Relaxed structures: CdP2

In CdP2, one P atom in 32 (site 1 of 2) was replaced by In or Pt. All runs used one cell of 48 atoms, in which the atoms and the lattice relaxed.

In substituting for P (site 1 of 2) in CdP2 (Pna21), 1 in 32, relaxed in r2SCAN:
48
Lattice="-0.0295 -10.9912 -0.0664 9.9008 -5.4689 -0.0888 -0.0444 5.5597 10.4734" pbc="T T T"
Cd 6.422 -13.195 -0.051
P 3.746 -10.621 0.702
P 8.721 -8.61 0.661
P 3.777 -5.175 0.718
P 8.711 -14.05 0.764
P 9.868 -12.413 1.693
P 4.809 -12.206 1.748
P 9.863 -7.069 1.681
P 4.976 -6.687 1.709
Cd 3.485 -8.701 2.429
Cd 8.345 -5.133 2.365
Cd 8.334 -10.452 2.489
Cd 3.436 -3.341 2.52
P 6.067 -11.3 3.333
P 1.403 -7.591 3.296
P 6.122 -5.793 3.385
P 1.141 -2.567 3.359
P 4.954 -9.707 4.314
P 9.834 -9.464 4.362
P 4.997 -4.218 4.383
In 0.058 1.553 4.427
Cd 1.541 -0.792 5.127
Cd 6.359 -7.66 5.174
Cd 1.449 -5.945 5.246
Cd 6.336 -2.132 5.239
P 8.641 -8.474 5.946
P 3.652 0.44 5.942
P 3.739 -5.091 5.99
P 8.556 -2.899 6.165
P 9.801 -6.929 6.949
P 9.74 -12.32 6.982
P 4.831 -6.663 7.012
P 4.734 -1.123 7.011
Cd 3.345 -8.705 7.727
Cd 8.313 -10.31 7.76
Cd 8.354 -4.858 7.801
Cd 3.403 -3.254 7.808
P 6.054 -0.219 8.545
P 6.108 -5.786 8.607
P 1.123 -2.404 8.638
P 1.143 3.171 8.661
P 5.009 -4.198 9.607
P 4.963 1.329 9.614
P -0.031 -3.921 9.697
P 0.074 1.565 9.661
Cd 6.45 -2.095 10.309
Cd 1.452 -5.98 10.388
Cd 1.467 -0.516 10.379

In substituting for P (site 1 of 2) in CdP2 (Pna21), 1 in 32, relaxed in PBEsol:
48
Lattice="-0.0309 -10.889 -0.0641 9.8274 -5.4165 -0.0872 -0.0432 5.5063 10.3856" pbc="T T T"
Cd 6.372 -13.073 -0.051
P 3.705 -10.512 0.702
P 8.646 -8.535 0.667
P 3.731 -5.116 0.718
P 8.631 -13.922 0.756
P 9.795 -12.283 1.674
P 4.774 -12.108 1.728
P 9.791 -6.98 1.667
P 4.933 -6.639 1.693
Cd 8.262 -5.077 2.332
Cd 3.455 -8.622 2.414
Cd 8.271 -10.355 2.47
Cd 3.408 -3.303 2.5
P 6.035 -11.205 3.31
P 1.399 -7.517 3.275
P 1.144 -2.535 3.337
P 6.081 -5.748 3.366
P 4.918 -9.602 4.273
P 9.761 -9.392 4.322
P 4.954 -4.16 4.344
In 0.061 1.515 4.378
Cd 6.31 -7.591 5.136
Cd 1.546 -0.794 5.1
Cd 1.443 -5.894 5.205
Cd 6.297 -2.117 5.193
P 8.564 -8.403 5.902
P 3.696 -5.032 5.948
P 3.62 0.443 5.9
P 8.489 -2.89 6.113
P 9.665 -12.193 6.915
P 9.727 -6.845 6.886
P 4.711 -1.128 6.949
P 4.792 -6.615 6.951
Cd 8.249 -10.212 7.698
Cd 3.314 -8.626 7.664
Cd 8.29 -4.817 7.742
Cd 3.378 -3.215 7.744
P 6.073 -5.741 8.541
P 6.027 -0.225 8.485
P 1.127 -2.372 8.567
P 1.143 3.15 8.592
P 4.971 -4.141 9.524
P 4.924 1.331 9.53
P -0.03 -3.901 9.609
P 0.071 1.534 9.577
Cd 6.406 -2.075 10.233
Cd 1.442 -5.925 10.304
Cd 1.458 -0.513 10.29

Pt substituting for P (site 1 of 2) in CdP2 (Pna21), 1 in 32, relaxed in r2SCAN:
48
Lattice="0.0043 -10.8304 0.0043 9.9235 -5.4193 -0.0594 -0.067 5.4116 10.4887" pbc="T T T"
Cd 6.478 -13.024 -0.024
Cd 1.498 -11.366 0.032
P 8.742 -13.874 0.753
P 3.794 -10.528 0.768
P 8.739 -8.462 0.76
P 3.805 -5.096 0.785
P 9.913 -12.293 1.691
P 4.906 -12.08 1.809
P 9.851 -6.91 1.803
P 5.016 -6.592 1.791
Cd 3.584 -8.639 2.51
Cd 8.406 -10.318 2.565
Cd 3.423 -3.265 2.592
Cd 8.512 -4.835 2.675
P 1.329 -7.75 3.218
P 6.145 -11.183 3.414
P 6.18 -5.695 3.442
P 1.164 -2.42 3.437
P 5.014 -9.617 4.419
P 4.955 -4.211 4.447
P 0.034 -3.962 4.476
Pt 0.078 1.838 4.611
Cd 6.445 -7.58 5.212
Cd 1.434 -6.073 5.202
Cd 1.39 -0.508 5.168
Cd 6.374 -2.179 5.253
P 8.702 -8.463 5.994
P 3.704 -5.153 6.017
P 3.683 0.354 5.971
P 8.544 -3.093 6.195
P 9.823 -6.91 7.023
P 4.855 -6.678 7.047
P 4.761 -1.209 7.032
P 9.741 -12.327 7.076
Cd 8.318 -10.27 7.811
Cd 3.384 -3.306 7.817
Cd 3.345 2.163 7.815
Cd 8.361 -4.956 7.95
P 6.044 -0.312 8.598
P 6.077 -5.782 8.656
P 1.137 -2.428 8.658
P 1.113 3.052 8.695
P 4.966 -4.214 9.661
P -0.023 -3.949 9.702
P 4.93 1.228 9.653
P 0.039 1.485 9.746
Cd 6.438 -2.159 10.384
Cd 1.505 -0.569 10.415

Pt substituting for P (site 1 of 2) in CdP2 (Pna21), 1 in 32, relaxed in PBEsol:
48
Lattice="0.0042 -10.7386 0.0012 9.8421 -5.3733 -0.062 -0.0681 5.3686 10.4017" pbc="T T T"
Cd 6.428 -12.921 -0.026
Cd 1.484 -11.271 0.03
P 8.659 -13.772 0.755
P 3.75 -10.432 0.76
P 8.654 -8.401 0.755
P 3.76 -5.041 0.782
P 9.829 -12.17 1.658
P 4.867 -11.994 1.783
P 9.769 -6.838 1.781
P 4.981 -6.544 1.768
Cd 8.335 -10.232 2.54
Cd 3.561 -8.565 2.48
Cd 3.393 -3.236 2.57
Cd 8.461 -4.791 2.676
P 1.341 -7.661 3.18
P 6.107 -11.098 3.386
P 6.149 -5.652 3.417
P 1.167 -2.394 3.411
P 4.971 -9.522 4.372
P 4.913 -4.162 4.403
P 0.033 -3.947 4.434
Pt 0.095 1.852 4.587
Cd 1.366 -0.497 5.114
Cd 6.39 -7.517 5.164
Cd 1.419 -6.03 5.158
Cd 6.32 -2.161 5.208
P 8.617 -8.399 5.944
P 3.632 0.36 5.92
P 3.656 -5.099 5.969
P 8.459 -3.076 6.15
P 9.655 -12.206 7.006
P 9.742 -6.834 6.952
P 4.812 -6.637 6.978
P 4.718 -1.211 6.965
Cd 8.243 -10.177 7.742
Cd 3.353 -3.275 7.748
Cd 3.309 2.144 7.744
Cd 8.289 -4.919 7.888
P 6.003 -0.317 8.528
P 6.036 -5.745 8.586
P 1.138 -2.398 8.586
P 1.115 3.04 8.626
P 4.923 -4.163 9.57
P -0.027 -3.928 9.615
P 4.884 1.236 9.562
P 0.038 1.462 9.66
Cd 6.383 -2.141 10.295
Cd 1.495 -0.561 10.32

Pt substituting for P (site 1 of 2) in CdP2 (Pna21), 1 in 32, relaxed in HSE06:
48
Lattice="0.0024 -10.8504 0.0057 9.9307 -5.4276 -0.0569 -0.0642 5.4202 10.4976" pbc="T T T"
Cd 6.474 -13.056 -0.022
Cd 1.496 -11.378 0.033
P 8.752 -13.896 0.756
P 3.799 -10.54 0.772
P 8.75 -8.478 0.765
P 3.811 -5.1 0.786
P 9.918 -12.32 1.695
P 4.909 -12.092 1.811
P 9.864 -6.928 1.804
P 5.014 -6.6 1.79
Cd 3.583 -8.647 2.518
Cd 8.411 -10.34 2.572
Cd 3.431 -3.262 2.597
Cd 8.52 -4.849 2.667
P 1.309 -7.773 3.224
P 6.14 -11.206 3.42
P 6.181 -5.713 3.44
P 1.16 -2.42 3.441
P 5.012 -9.64 4.423
P 4.96 -4.228 4.446
P 0.029 -3.961 4.478
Pt 0.067 1.85 4.628
Cd 6.45 -7.601 5.215
Cd 1.438 -6.072 5.197
Cd 1.403 -0.518 5.183
Cd 6.378 -2.192 5.256
P 8.714 -8.484 6.006
P 3.714 -5.154 6.022
P 3.695 0.361 5.983
P 8.549 -3.095 6.22
P 9.834 -6.931 7.032
P 4.863 -6.681 7.049
P 4.774 -1.204 7.037
P 9.761 -12.355 7.083
Cd 8.335 -10.302 7.825
Cd 3.39 -3.301 7.825
Cd 3.359 2.18 7.828
Cd 8.369 -4.976 7.958
P 6.05 -0.322 8.609
P 6.076 -5.797 8.666
P 1.136 -2.427 8.669
P 1.114 3.059 8.706
P 4.967 -4.231 9.668
P -0.022 -3.948 9.71
P 4.937 1.219 9.66
P 0.034 1.495 9.752
Cd 6.439 -2.175 10.401
Cd 1.503 -0.559 10.43
